Relaxed structures: Cd5SeTe4

In Cd5SeTe4, every Cd atom was replaced by Zn or Hg. Each began in the structure of Cd5SeTe4, and the atoms and the lattice relaxed within its symmetry.

Hg5SeTe4 (I-4m2), held on the lattice of Cd5SeTe4, relaxed in r2SCAN:
{"group": "I-4m2", "cell": {"a": 4.586, "c": 32.229}, "sites": [["Hg", "2a", 0, 0, 0], ["Hg", "4e", 0, 0, 0.2052], ["Hg", "4e", 0, 0, 0.397], ["Se", "2d", 0, 0.5, 0.75], ["Te", "4f", 0, 0.5, 0.1542], ["Te", "4f", 0, 0.5, 0.5515]]}

Hg5SeTe4 (I-4m2), held on the lattice of Cd5SeTe4, relaxed in PBEsol:
{"group": "I-4m2", "cell": {"a": 4.54, "c": 31.905}, "sites": [["Hg", "2a", 0, 0, 0], ["Hg", "4e", 0, 0, 0.2052], ["Hg", "4e", 0, 0, 0.3971], ["Se", "2d", 0, 0.5, 0.75], ["Te", "4f", 0, 0.5, 0.1541], ["Te", "4f", 0, 0.5, 0.5514]]}
